Relaxed structures: Ni6SnAs

In Ni6SnAs, every Sn atom was replaced by Al, Ga or Ge. Each began in the structure of Ni6SnAs, and the atoms and the lattice relaxed within its symmetry.

Ni6SnAs (P4/mmm), relaxed in PBEsol (our DFT code):
{"group": "P4/mmm", "cell": {"a": 3.614, "c": 7.192}, "sites": [["As", "1d", 0.5, 0.5, 0.5], ["Ni", "1a", 0, 0, 0], ["Ni", "1b", 0, 0, 0.5], ["Ni", "4i", 0, 0.5, 0.2636], ["Sn", "1c", 0.5, 0.5, 0]]}

Ni6SnAs (P4/mmm), relaxed in rev-vdW-DF2 (VASP):
{"group": "P4/mmm", "cell": {"a": 3.648, "c": 7.262}, "sites": [["As", "1d", 0.5, 0.5, 0.5], ["Ni", "1a", 0, 0, 0], ["Ni", "1b", 0, 0, 0.5], ["Ni", "4i", 0, 0.5, 0.2628], ["Sn", "1c", 0.5, 0.5, 0]]}

Ni6SnAs (P4/mmm), relaxed in N12 (VASP):
{"group": "P4/mmm", "cell": {"a": 3.609, "c": 7.174}, "sites": [["As", "1d", 0.5, 0.5, 0.5], ["Ni", "1a", 0, 0, 0], ["Ni", "1b", 0, 0, 0.5], ["Ni", "4i", 0, 0.5, 0.2658], ["Sn", "1c", 0.5, 0.5, 0]]}

Ni6AlAs (P4/mmm), relaxed in PBEsol (our DFT code):
{"group": "P4/mmm", "cell": {"a": 3.518, "c": 7.078}, "sites": [["Al", "1c", 0.5, 0.5, 0], ["As", "1d", 0.5, 0.5, 0.5], ["Ni", "1a", 0, 0, 0], ["Ni", "1b", 0, 0, 0.5], ["Ni", "4i", 0, 0.5, 0.2511]]}

Ni6AlAs (P4/mmm), relaxed in rev-vdW-DF2 (VASP):
{"group": "P4/mmm", "cell": {"a": 3.546, "c": 7.149}, "sites": [["Al", "1c", 0.5, 0.5, 0], ["As", "1d", 0.5, 0.5, 0.5], ["Ni", "1a", 0, 0, 0], ["Ni", "1b", 0, 0, 0.5], ["Ni", "4i", 0, 0.5, 0.2496]]}

Ni6AlAs (P4/mmm), relaxed in N12 (VASP):
{"group": "P4/mmm", "cell": {"a": 3.515, "c": 7.063}, "sites": [["Al", "1c", 0.5, 0.5, 0], ["As", "1d", 0.5, 0.5, 0.5], ["Ni", "1a", 0, 0, 0], ["Ni", "1b", 0, 0, 0.5], ["Ni", "4i", 0, 0.5, 0.2531]]}

Ni6GaAs (P4/mmm), relaxed in PBEsol (our DFT code):
{"group": "P4/mmm", "cell": {"a": 3.526, "c": 7.073}, "sites": [["As", "1d", 0.5, 0.5, 0.5], ["Ga", "1c", 0.5, 0.5, 0], ["Ni", "1a", 0, 0, 0], ["Ni", "1b", 0, 0, 0.5], ["Ni", "4i", 0, 0.5, 0.252]]}

Ni6GaAs (P4/mmm), relaxed in rev-vdW-DF2 (VASP):
{"group": "P4/mmm", "cell": {"a": 3.558, "c": 7.143}, "sites": [["As", "1d", 0.5, 0.5, 0.5], ["Ga", "1c", 0.5, 0.5, 0], ["Ni", "1a", 0, 0, 0], ["Ni", "1b", 0, 0, 0.5], ["Ni", "4i", 0, 0.5, 0.251]]}

Ni6GaAs (P4/mmm), relaxed in N12 (VASP):
{"group": "P4/mmm", "cell": {"a": 3.521, "c": 7.066}, "sites": [["As", "1d", 0.5, 0.5, 0.5], ["Ga", "1c", 0.5, 0.5, 0], ["Ni", "1a", 0, 0, 0], ["Ni", "1b", 0, 0, 0.5], ["Ni", "4i", 0, 0.5, 0.2541]]}

Ni6GeAs (P4/mmm), relaxed in PBEsol (our DFT code):
{"group": "P4/mmm", "cell": {"a": 3.529, "c": 7.067}, "sites": [["As", "1d", 0.5, 0.5, 0.5], ["Ge", "1c", 0.5, 0.5, 0], ["Ni", "1a", 0, 0, 0], ["Ni", "1b", 0, 0, 0.5], ["Ni", "4i", 0, 0.5, 0.25]]}

Ni6GeAs (P4/mmm), relaxed in rev-vdW-DF2 (VASP):
{"group": "P4/mmm", "cell": {"a": 3.563, "c": 7.134}, "sites": [["As", "1d", 0.5, 0.5, 0.5], ["Ge", "1c", 0.5, 0.5, 0], ["Ni", "1a", 0, 0, 0], ["Ni", "1b", 0, 0, 0.5], ["Ni", "4i", 0, 0.5, 0.249]]}

Ni6GeAs (P4/mmm), relaxed in N12 (VASP):
{"group": "P4/mmm", "cell": {"a": 3.521, "c": 7.052}, "sites": [["As", "1d", 0.5, 0.5, 0.5], ["Ge", "1c", 0.5, 0.5, 0], ["Ni", "1a", 0, 0, 0], ["Ni", "1b", 0, 0, 0.5], ["Ni", "4i", 0, 0.5, 0.2513]]}

Ni6GeAs (P4/mmm), held on the lattice of Ni6SnAs, relaxed in r2SCAN (our DFT code):
{"group": "P4/mmm", "cell": {"a": 3.624, "c": 7.218}, "sites": [["As", "1d", 0.5, 0.5, 0.5], ["Ge", "1c", 0.5, 0.5, 0], ["Ni", "1a", 0, 0, 0], ["Ni", "1b", 0, 0, 0.5], ["Ni", "4i", 0, 0.5, 0.249]]}

Ni6GeAs (P4/mmm), held on the lattice of Ni6SnAs, relaxed in PBEsol (our DFT code):
{"group": "P4/mmm", "cell": {"a": 3.614, "c": 7.192}, "sites": [["As", "1d", 0.5, 0.5, 0.5], ["Ge", "1c", 0.5, 0.5, 0], ["Ni", "1a", 0, 0, 0], ["Ni", "1b", 0, 0, 0.5], ["Ni", "4i", 0, 0.5, 0.2495]]}

Ni6GeAs (P4/mmm), held on the lattice of Ni6SnAs, relaxed in rev-vdW-DF2 (VASP):
{"group": "P4/mmm", "cell": {"a": 3.648, "c": 7.262}, "sites": [["As", "1d", 0.5, 0.5, 0.5], ["Ge", "1c", 0.5, 0.5, 0], ["Ni", "1a", 0, 0, 0], ["Ni", "1b", 0, 0, 0.5], ["Ni", "4i", 0, 0.5, 0.2484]]}

Ni6GeAs (P4/mmm), held on the lattice of Ni6SnAs, relaxed in N12 (VASP):
{"group": "P4/mmm", "cell": {"a": 3.609, "c": 7.174}, "sites": [["As", "1d", 0.5, 0.5, 0.5], ["Ge", "1c", 0.5, 0.5, 0], ["Ni", "1a", 0, 0, 0], ["Ni", "1b", 0, 0, 0.5], ["Ni", "4i", 0, 0.5, 0.2513]]}
